Computed properties of Ta5Al6 (Cmmm)

This crystal was modelled from Ta5B6 (Cmmm) by replacing B by Al.

VASP relaxed the cell in r2SCAN, with PBE PAW potentials (Al, Ta_pv), a 520 eV cutoff, Gaussian smearing of 0.1 eV. A copy was also relaxed with PBEsol (GPAW) and the machine-learned potential PET-MAD-S 1.6.

Computing times, on virtual CPUs of a shared Intel Xeon server
Method | k-points | One run
r2SCAN (VASP) | 9×9×9 | not given
r2SCAN (GPAW) | 9×9×9 | 8.8 min on 8 CPUs
PBEsol (GPAW) | 9×9×9 | 3.7 min on 8 CPUs
r2SCAN-L (VASP) | 9×9×9 | not given
PET-MAD-S 1.6 | n/a | under 1 s on 1 CPU
One run is the wall time to compute the 11-atom cell from scratch, at fixed geometry with those k-points, plus any analysis of its bands, orbitals and charges, which differs between methods.

The cell's proportions changed by 62% as it relaxed. A machine-learned potential finds that this structure, once disturbed, distorts and gains at least 19 meV per atom. The density of states is a broadened average over interpolated bands, and can be 20% or more from the value at the Fermi level itself.

Property | Method and value
Formation energy (eV/atom) | r2SCAN gives −0.230, PBEsol gives −0.177, PET-MAD-S 1.6 gives −0.266
Volume per atom (Å³) | r2SCAN gives 16.40, PBEsol gives 16.30, PET-MAD-S 1.6 gives 16.29
Density of states within 0.4 eV of E_F (states/eV per atom) | r2SCAN gives 0.48, PBEsol gives 0.51

It has no band gap in r2SCAN, and the states at the Fermi level are mainly Ta d.

At 0 K, PET-MAD-S 1.6 finds it unstable against strain.

The crystal is orthorhombic, Cmmm (No. 65), with a = 4.427 Å, b = 28.523 Å, c = 2.858 Å. Its sites are Al 4i (0, 0.2750, 0), 4j (0, 0.0906, 1/2), 4j (0, 0.4565, 1/2); Ta 2a (0, 0, 0), 4i (0, 0.3699, 0), 4j (0, 0.1862, 1/2).